Computed properties of CoWSb2 (P63/mmc)

CoWSb2 was derived from CoWP2 (P63/mmc) by replacing P by Sb.

How was it computed?
Our DFT code relaxed the cell in r2SCAN, with our DFT code's soft PAW datasets, plane waves to 500 eV, Gaussian smearing of 0.1 eV. A copy was also relaxed with the hybrid HSE06 (our DFT code) and PBEsol (our DFT code).

Computing times, on virtual CPUs of a shared AMD EPYC server
Method | k-points | One run
r2SCAN (our DFT code) | 13×13×3 | 49 s on 1 CPU
r2SCAN (VASP) | 13×13×3 | not given
PBEsol (our DFT code) | 13×13×3 | 29 s on 1 CPU
r2SCAN (our DFT code, second run) | 13×13×3 | 30 s on 1 CPU
HSE06 (our DFT code) | 11×11×3 | 35 s on 8 CPUs
PBEsol+DMFT (w2dynamics) | 12×12×4 | not given
One run is the wall time to compute the 8-atom cell from scratch, at fixed geometry with those k-points, plus any analysis of its bands, orbitals and charges, which differs between methods. DMFT's k-points and times are for primitive cells, which can have fewer atoms, and one run covers its bands and all the iterations of its loop.

The properties listed below are for a state with no moment on Co. HSE06 tends to make a metal's bands too wide and its moments too large, so a GGA is often nearer to measurement. The density of states is a broadened average over interpolated bands, and can be 20% or more from the value at the Fermi level itself.

Where are the atoms?
The crystal is hexagonal (P63/mmc). Its primitive cell in fractional coordinates:
a, b, c = 3.739, 3.739, 12.106 Å; α, β, γ = 90°, 90°, 120°
Sb 0.3333 0.6667 0.1086
Sb 0.6667 0.3333 0.8914
Sb 0.6667 0.3333 0.6086
Sb 0.3333 0.6667 0.3914
Co 0 0 0
Co 0 0 0.5
W 0 0 0.25
W 0 0 0.75

What does the calculation predict?
Formation energy (eV/atom): r2SCAN gives 0.330, HSE06 gives 0.350, PBEsol gives 0.218
Volume per atom (Å³): r2SCAN gives 18.32, HSE06 gives 17.95, PBEsol gives 17.98
Bulk modulus (GPa): HSE06 gives 161, PBEsol gives 160
Density of states at E_F (states/eV per atom): r2SCAN gives 0.47, HSE06 gives 0.35, PBEsol gives 0.51

It has no band gap in r2SCAN, and the states at the Fermi level are mainly Co d and W d. It has none in HSE06 either. With 17×17×4 k-points in place of 13×13×3, r2SCAN gives a density of states at E_F of 0.52 states/eV per atom. The hybrid sX-LDA in the program VASP has no result, as it failed a test of convergence. Dynamical mean-field theory (PBEsol+DMFT in w2dynamics; U = 7.3 eV and J = 0.88 eV on Co d; a static U of 2 eV on Sb p) describes the paramagnet at 600 K. Such results depend on U and J, and some true Mott insulators stay metals. The paramagnet is a Fermi liquid. It has a mass enhancement of 1.2 and no large unscreened d moment.

What is known of its stability?
At 0 K, PBEsol finds no imaginary vibration at the zone centre. In r2SCAN it is unstable against its elements.